Computed properties of Mg6Bi2N (Fm-3m)

The starting structure is a calculated one from the Alexandria database (agm005746107).

Structure relaxed by r2SCAN in the program VASP. Relaxed separately: PBEsol (VASP) and the machine-learned potential MACE-MPA-0.

Computing times, on virtual CPUs of a shared Intel Xeon server
Method | k-points | One run
r2SCAN (VASP) | 6×6×6 | 2.3 min on 1 CPU
PBEsol (VASP) | 6×6×6 | 77 s on 1 CPU
mTASK (VASP) | 6×6×6 | 2 min on 1 CPU
HSE06 (VASP) | 6×6×6 | 8 min on 12 CPUs
MACE-MPA-0 | n/a | under 1 s on 1 CPU
One run is the wall time to compute the 9-atom cell from scratch, at fixed geometry with those k-points, plus any analysis of its bands, orbitals and charges, which differs between methods. HSE06 (VASP) takes its exact exchange from every second k-point along each axis.

The density of states is a broadened average over interpolated bands, and can be 20% or more from the value at the Fermi level itself.

Property | r2SCAN | PBEsol | MACE-MPA-0
Formation energy (eV/atom) | −0.375 | −0.363 | −0.310
Volume per atom (Å³) | 20.33 | 20.29 | 20.84
Bulk modulus (GPa) | n/a | 52 | 45
Density of states at E_F (states/eV per atom) | 0.34 | 0.32 | n/a
Highest phonon at Γ (cm⁻¹) | n/a | 398 | 309

It has no band gap in r2SCAN. It has none in HSE06 either.

At 0 K, PBEsol finds no imaginary vibration at the zone centre.

The crystal is cubic (Fm-3m). Its primitive cell in fractional coordinates:
a, b, c = 6.372, 6.372, 6.372 Å; α, β, γ = 60°, 60°, 60°
N 0 0 0
Mg 0.7578 0.2422 0.2422
Mg 0.2422 0.7578 0.7578
Mg 0.2422 0.7578 0.2422
Mg 0.7578 0.2422 0.7578
Mg 0.2422 0.2422 0.7578
Mg 0.7578 0.7578 0.2422
Bi 0.25 0.25 0.25
Bi 0.75 0.75 0.75